Computed properties of TaWN (P4/nmm)

This crystal was built from TaMoN (P4/nmm) by replacing Mo by W.

We optimised the atoms and lattice with plane-wave PBEsol in VASP, keeping the symmetry. For comparison we relaxed it with the machine-learned potential PET-OMAD-S and LDA (GPAW).

Computing times, on virtual CPUs of a shared Intel Xeon server
Method | k-points | One run
PBEsol (VASP) | 13×13×5 | not given
LDA (GPAW) | 13×13×5 | 2.6 min on 4 CPUs
r2SCAN (VASP) | 13×13×5 | not given
PET-OMAD-S | n/a | under 1 s on 1 CPU
One run is the wall time to compute the 6-atom cell from scratch, at fixed geometry with those k-points, plus any analysis of its bands, orbitals and charges, which differs between methods.

The thermal expansion is from quasi-harmonic theory to first order, for the perfect crystal. Against 85 measured crystals, PBEsol's mean coefficient was typically 8% off in insulators and 12% in metals, mostly too low, and one time in ten a quarter off or more. The phonons were computed in supercells, with k-meshes of their own and a smearing of 0.3 eV. The learned potential's expansion is only a rough guide: typically 10% off PBEsol's, and at times a third or more. A metal's electrons add a small part, which the learned potential leaves out. The heat capacity is that of harmonic phonons and any free electrons at the static lattice, with the work of expansion. Against 97 measured crystals, PBEsol's heat capacity was typically 1.5% off, and one time in ten 5% or more.

The crystal is tetragonal (P4/nmm). Its primitive cell in fractional coordinates:
a, b, c = 3.073, 3.073, 7.805 Å; α, β, γ = 90°, 90°, 90°
N 0 0.5 0.3767
N 0.5 0 0.6233
W 0.5 0 0.9008
W 0 0.5 0.0992
Ta 0 0.5 0.6635
Ta 0.5 0 0.3365

Property | Method and value
Formation energy (eV/atom) | PBEsol gives −0.853, LDA gives −1.008
Volume per atom (Å³) | PBEsol gives 12.29, PET-OMAD-S gives 12.27, LDA gives 11.99
Mean linear thermal expansion coefficient at 300 K (10⁻⁶/K) | PBEsol gives 4.94, PET-OMAD-S gives 4.56
Heat capacity at constant pressure at 300 K (J/(K·mol of atoms)) | PBEsol gives 20.9, PET-OMAD-S gives 20.8

It has no band gap in PBEsol, and the states at the Fermi level are mainly Ta d and W d.

At 0 K, PBEsol finds no imaginary vibration at the zone centre.